Relaxed structures: Ti3N

One point defect at a time was put into Ti3N: Ti vacancy; Ti interstitial; Ar interstitial. The perfect cell has 24 atoms. Its lattice was held, and the atoms relaxed.

A neutral Ti vacancy in Ti3N (P6322), 24-atom cell, relaxed in r2SCAN:
23
Lattice="5.136 0 4.8252 -2.568 4.4479 4.8252 -2.568 -4.4479 4.8252" pbc="T T T"
Ti -0.941 -1.51 2.434
Ti -0.917 1.498 2.394
Ti -1.673 2.898 4.738
Ti -1.684 -2.943 4.812
Ti 0.902 -1.495 4.785
Ti -1.798 -0.008 4.841
Ti 3.321 0.016 4.791
Ti 0.891 1.535 4.889
N -0.021 -2.982 6.005
N 2.58 1.517 6.043
N -2.521 1.57 6.064
Ti 1.624 -2.894 7.215
Ti -0.841 -1.549 7.208
Ti 1.784 -0.009 7.209
Ti -0.839 1.545 7.234
Ti -3.287 0.013 7.265
Ti 1.646 2.897 7.271
N -2.5 -1.567 8.409
N 2.539 -1.495 8.449
N 0.001 2.949 8.476
Ti 0.876 -1.494 9.66
Ti -1.823 -0.007 9.676
Ti 0.902 1.515 9.711

A neutral Ti vacancy in Ti3N (P6322), 24-atom cell, relaxed in PBEsol:
23
Lattice="5.0917 0 4.7952 -2.5459 4.4096 4.7952 -2.5459 -4.4096 4.7952" pbc="T T T"
Ti -0.924 -1.497 2.418
Ti -0.904 1.485 2.384
Ti 0.889 -1.479 4.742
Ti -1.662 2.876 4.723
Ti -1.673 -2.921 4.796
Ti -1.778 -0.013 4.814
Ti 3.302 0.019 4.768
Ti 0.88 1.518 4.847
N -0.009 -2.966 5.968
N -2.506 1.537 6.023
N 2.552 1.498 6.004
Ti 1.618 -2.872 7.169
Ti -0.838 -1.548 7.167
Ti -3.271 0.012 7.218
Ti 1.761 -0.009 7.174
Ti -0.834 1.542 7.19
Ti 1.634 2.876 7.222
N -2.492 -1.536 8.362
N 2.523 -1.485 8.4
N 0.004 2.949 8.412
Ti 0.868 -1.484 9.6
Ti -1.792 -0.008 9.606
Ti 0.893 1.503 9.643

A neutral Ti interstitial in Ti3N (P6322), 24-atom cell, relaxed in r2SCAN:
{"group": "R3", "cell": {"a": 8.896, "c": 14.476}, "sites": [["N", "9b", 0.0055, 0.659, 0.9135], ["N", "9b", 0.0112, 0.3358, 0.4198], ["Ti", "3a", 0, 0, 0.0013], ["Ti", "9b", 0.1046, 0.545, 0.8304], ["Ti", "9b", 0.1065, 0.8803, 0.4957], ["Ti", "9b", 0.1081, 0.5549, 0.5068], ["Ti", "9b", 0.1925, 0.8019, 0.668], ["Ti", "9b", 0.217, 0.4354, 0.0006], ["Ti", "9b", 0.2184, 0.4395, 0.3315]]}

A neutral Ti interstitial in Ti3N (P6322), 24-atom cell, relaxed in PBEsol:
{"group": "R3", "cell": {"a": 8.819, "c": 14.386}, "sites": [["N", "9b", 0.0062, 0.6587, 0.9162], ["N", "9b", 0.0113, 0.3356, 0.4232], ["Ti", "3a", 0, 0, 0.0042], ["Ti", "9b", 0.1051, 0.8795, 0.4985], ["Ti", "9b", 0.1053, 0.2271, 0.1667], ["Ti", "9b", 0.1092, 0.5555, 0.5099], ["Ti", "9b", 0.1912, 0.8022, 0.6711], ["Ti", "9b", 0.2164, 0.4347, 0.0036], ["Ti", "9b", 0.2184, 0.4402, 0.3345]]}

A neutral Ar interstitial in Ti3N (P6322), 24-atom cell, relaxed in r2SCAN:
{"group": "R32", "cell": {"a": 8.896, "c": 14.476}, "sites": [["Ar", "3a", 0, 0, 0], ["N", "9d", 0, 0.3343, 0], ["N", "9e", 0, 0.6689, 0.5], ["Ti", "18f", 0.0877, 0.5382, 0.7583], ["Ti", "18f", 0.1053, 0.5531, 0.0817], ["Ti", "18f", 0.1064, 0.5542, 0.4173]]}

A neutral Ar interstitial in Ti3N (P6322), 24-atom cell, relaxed in PBEsol:
{"group": "R32", "cell": {"a": 8.819, "c": 14.386}, "sites": [["Ar", "3a", 0, 0, 0], ["N", "9d", 0, 0.3355, 0], ["N", "9e", 0, 0.6682, 0.5], ["Ti", "18f", 0.0883, 0.5373, 0.7581], ["Ti", "18f", 0.1058, 0.554, 0.0818], ["Ti", "18f", 0.1072, 0.555, 0.417]]}
